Orthorhombic W4Cr3ReSn4 from first principles

This crystal was modelled from WMoSn (I4/mmm) by replacing 25% of the Mo by Re in an ordered pattern, then replacing Mo by Cr.

Method
The geometry is from r2SCAN (our DFT code, 500 eV cutoff) under symmetry constraints. Values from the hybrid HSE06 (our DFT code), PBEsol (our DFT code) and the machine-learned potential PET-OMat-S follow a separate relaxation.

Computing times, on virtual CPUs of a shared AMD EPYC server
Method | k-points | One run
r2SCAN (our DFT code) | 7×7×7 | 2.9 min on 1 CPU
r2SCAN (VASP) | 7×7×7 | not given
PBEsol (our DFT code) | 7×7×7 | 2 min on 1 CPU
r2SCAN+rVV10 (our DFT code) | 7×7×7 | 2 min on 1 CPU
HSE06 (our DFT code) | 7×7×7 | 90 s on 16 CPUs
PET-OMat-S | n/a | under 1 s on 1 CPU
One run is the wall time to compute the 12-atom cell from scratch, at fixed geometry with those k-points, plus any analysis of its bands, orbitals and charges, which differs between methods.

The properties listed below are for a state with no moment on Cr. HSE06 tends to make a metal's bands too wide and its moments too large, so a GGA is often nearer to measurement. The density of states is a broadened average over interpolated bands, and can be 20% or more from the value at the Fermi level itself.

Structure
The crystal is orthorhombic, Amm2 (No. 38), with a = 4.404 Å, b = 4.404 Å, c = 21.486 Å. Its sites are Re 2a (0, 0, 0.3536); Cr 2b (1/2, 0, 0.8524), 2b (1/2, 0, 0.1471), 2a (0, 0, 0.6470); Sn 2a (0, 0, 0.0684), 2b (1/2, 0, 0.5687), 2b (1/2, 0, 0.4350), 2a (0, 0, 0.9349); W 2a (0, 0, 0.2093), 2b (1/2, 0, 0.7100), 2b (1/2, 0, 0.2869), 2a (0, 0, 0.7868).

Properties
Method | Formation energy (eV/atom) | Volume per atom (Å³) | Bulk modulus (GPa) | Density of states within 0.4 eV of E_F (states/eV per atom)
r2SCAN | 0.185 | 17.36 | n/a | 0.46
HSE06 | 0.362 | 17.15 | n/a | 0.35
PBEsol | 0.076 | 17.12 | n/a | 0.50
PET-OMat-S | 0.115 | 17.85 | 136 | n/a

It has no band gap in r2SCAN. It has none in HSE06 either.

Stability
At 0 K, PET-OMat-S finds no imaginary vibration in a supercell of 48 atoms. In r2SCAN it is unstable against its elements.